Relaxed structures: Hf3MoN4

A uniaxial stress strained Hf3MoN4 along [001]. Positive strain is tensile. Indices refer to the conventional cell of the ordered crystal (Pmn21). On the hexagonal axes of the simpler crystal in which Mo and Hf aren't told apart, [001] is of the type <10-10>. The atoms and the rest of the lattice relaxed, so that the only stress is the imposed one.

Hf3MoN4 (Pmn21), +0.8% uniaxial strain along [001], relaxed in LDA:
{"group": "Pmn2_1", "cell": {"a": 5.688, "b": 5.955, "c": 5.197}, "sites": [["Hf", "2a", 0, 0.1324, 0.004], ["Hf", "2a", 0, 0.6177, 0.9962], ["Hf", "2a", 0, 0.875, 0.5034], ["Mo", "2a", 0, 0.3762, 0.494], ["N", "4b", 0.2461, 0.1265, 0.3372], ["N", "4b", 0.2474, 0.6244, 0.3307]]}

Hf3MoN4 (Pmn21), +1.6% uniaxial strain along [001], relaxed in LDA:
{"group": "Pmn2_1", "cell": {"a": 5.683, "b": 5.941, "c": 5.238}, "sites": [["Hf", "2a", 0, 0.1322, 0.0044], ["Hf", "2a", 0, 0.6179, 0.9965], ["Hf", "2a", 0, 0.8749, 0.5037], ["Mo", "2a", 0, 0.3762, 0.494], ["N", "4b", 0.2461, 0.1264, 0.3368], ["N", "4b", 0.2473, 0.6244, 0.3306]]}

Hf3MoN4 (Pmn21), +2.4% uniaxial strain along [001], relaxed in LDA:
{"group": "Pmn2_1", "cell": {"a": 5.678, "b": 5.927, "c": 5.28}, "sites": [["Hf", "2a", 0, 0.1321, 0.0048], ["Hf", "2a", 0, 0.618, 0.9969], ["Hf", "2a", 0, 0.8749, 0.5041], ["Mo", "2a", 0, 0.3761, 0.4939], ["N", "4b", 0.246, 0.1263, 0.3364], ["N", "4b", 0.2473, 0.6243, 0.3304]]}

Hf3MoN4 (Pmn21), +2.4% uniaxial strain along [001], other dimensions held, relaxed in LDA:
{"group": "Pmn2_1", "cell": {"a": 5.693, "b": 5.97, "c": 5.28}, "sites": [["Hf", "2a", 0, 0.1325, 0.0046], ["Hf", "2a", 0, 0.6176, 0.9965], ["Hf", "2a", 0, 0.875, 0.5039], ["Mo", "2a", 0, 0.3762, 0.4936], ["N", "4b", 0.246, 0.1263, 0.3366], ["N", "4b", 0.2472, 0.6244, 0.3308]]}
